Relaxed structures: HgRhF6

In HgRhF6, one Hg atom in 4 was replaced by Sb or Au. All runs used one cell of 32 atoms, in which the atoms and the lattice relaxed.

HgRhF6 (R-3), spin-polarized, relaxed in r2SCAN+D3(BJ)-ATM:
{"group": "R-3", "cell": {"a": 5.11, "c": 14.61}, "sites": [["F", "18f", 0.0165, 0.3791, 0.0897], ["Hg", "3a", 0, 0, 0], ["Rh", "3b", 0, 0, 0.5]]}

Sb substituting for Hg in HgRhF6 (R-3), 1 in 4, spin-polarized, relaxed in r2SCAN:
{"group": "R-3", "cell": {"a": 10.291, "c": 14.735}, "sites": [["F", "18f", 0.008, 0.6575, 0.5737], ["F", "18f", 0.0117, 0.1565, 0.5768], ["F", "18f", 0.0133, 0.1802, 0.9141], ["F", "18f", 0.0212, 0.8434, 0.7569], ["Hg", "9e", 0, 0.5, 0], ["Rh", "3b", 0, 0, 0.5], ["Rh", "9d", 0, 0.5, 0.5], ["Sb", "3a", 0, 0, 0]]}

Sb substituting for Hg in HgRhF6 (R-3), 1 in 4, spin-polarized, relaxed in PBEsol:
{"group": "R-3", "cell": {"a": 10.383, "c": 14.6}, "sites": [["F", "18f", 0.0064, 0.6563, 0.5735], ["F", "18f", 0.0092, 0.1545, 0.5765], ["F", "18f", 0.0165, 0.18, 0.9137], ["F", "18f", 0.0223, 0.8417, 0.7554], ["Hg", "9e", 0, 0.5, 0], ["Rh", "3b", 0, 0, 0.5], ["Rh", "9d", 0, 0.5, 0.5], ["Sb", "3a", 0, 0, 0]]}

Sb substituting for Hg in HgRhF6 (R-3), 1 in 4, spin-polarized, relaxed in r2SCAN+D3(BJ)-ATM:
{"group": "R-3", "cell": {"a": 10.207, "c": 14.713}, "sites": [["F", "18f", 0.0071, 0.684, 0.9074], ["F", "18f", 0.0107, 0.1804, 0.914], ["F", "18f", 0.015, 0.1588, 0.5768], ["F", "18f", 0.0213, 0.8454, 0.7566], ["Hg", "9e", 0, 0.5, 0], ["Rh", "3b", 0, 0, 0.5], ["Rh", "9d", 0, 0.5, 0.5], ["Sb", "3a", 0, 0, 0]]}

Au substituting for Hg in HgRhF6 (R-3), 1 in 4, spin-polarized, relaxed in r2SCAN:
{"group": "R-3", "cell": {"a": 10.196, "c": 14.59}, "sites": [["Au", "3a", 0, 0, 0], ["F", "18f", 0.0049, 0.6805, 0.9043], ["F", "18f", 0.0128, 0.1822, 0.9147], ["F", "18f", 0.0165, 0.1594, 0.5773], ["F", "18f", 0.0232, 0.8474, 0.7553], ["Hg", "9e", 0, 0.5, 0], ["Rh", "3b", 0, 0, 0.5], ["Rh", "9d", 0, 0.5, 0.5]]}

Au substituting for Hg in HgRhF6 (R-3), 1 in 4, spin-polarized, relaxed in PBEsol:
{"group": "R-3", "cell": {"a": 10.285, "c": 14.541}, "sites": [["Au", "3a", 0, 0, 0], ["F", "18f", 0.0073, 0.682, 0.9058], ["F", "18f", 0.0127, 0.1571, 0.5766], ["F", "18f", 0.0155, 0.1851, 0.9124], ["F", "18f", 0.0238, 0.8459, 0.7549], ["Hg", "9e", 0, 0.5, 0], ["Rh", "3b", 0, 0, 0.5], ["Rh", "9d", 0, 0.5, 0.5]]}

Au substituting for Hg in HgRhF6 (R-3), 1 in 4, spin-polarized, relaxed in r2SCAN+D3(BJ)-ATM:
{"group": "R-3", "cell": {"a": 10.131, "c": 14.562}, "sites": [["Au", "3a", 0, 0, 0], ["F", "18f", 0.0033, 0.6804, 0.9045], ["F", "18f", 0.0109, 0.1822, 0.9147], ["F", "18f", 0.019, 0.1611, 0.5773], ["F", "18f", 0.0233, 0.849, 0.755], ["Hg", "9e", 0, 0.5, 0], ["Rh", "3b", 0, 0, 0.5], ["Rh", "9d", 0, 0.5, 0.5]]}
